Relaxed structures: HfZrW4

Biaxial strain was applied to HfZrW4 in the (001) plane. Positive strain is tensile. The atoms and the rest of the lattice relaxed, so that the only stress is the imposed one.

HfZrW4 (F-43m), +1.5% biaxial strain in the (001) plane, relaxed in PBE (VASP):
{"group": "I-4m2", "cell": {"a": 5.482, "c": 7.522}, "sites": [["Hf", "2a", 0, 0, 0], ["W", "8i", 0, 0.25, 0.6251], ["Zr", "2c", 0, 0.5, 0.25]]}

HfZrW4 (F-43m), +3% biaxial strain in the (001) plane, relaxed in PBE (VASP):
{"group": "I-4m2", "cell": {"a": 5.563, "c": 7.407}, "sites": [["Hf", "2a", 0, 0, 0], ["W", "8i", 0, 0.2499, 0.3748], ["Zr", "2d", 0, 0.5, 0.75]]}

HfZrW4 (F-43m), +4.5% biaxial strain in the (001) plane, relaxed in PBE (VASP):
{"group": "I-4m2", "cell": {"a": 5.644, "c": 7.293}, "sites": [["Hf", "2a", 0, 0, 0], ["W", "8i", 0, 0.2498, 0.6253], ["Zr", "2c", 0, 0.5, 0.25]]}

HfZrW4 (F-43m), +4.5% biaxial strain in the (001) plane, other dimensions held, relaxed in PBE (VASP):
{"group": "I-4m2", "cell": {"a": 5.644, "c": 7.638}, "sites": [["Hf", "2a", 0, 0, 0], ["W", "8i", 0, 0.2499, 0.6252], ["Zr", "2c", 0, 0.5, 0.25]]}
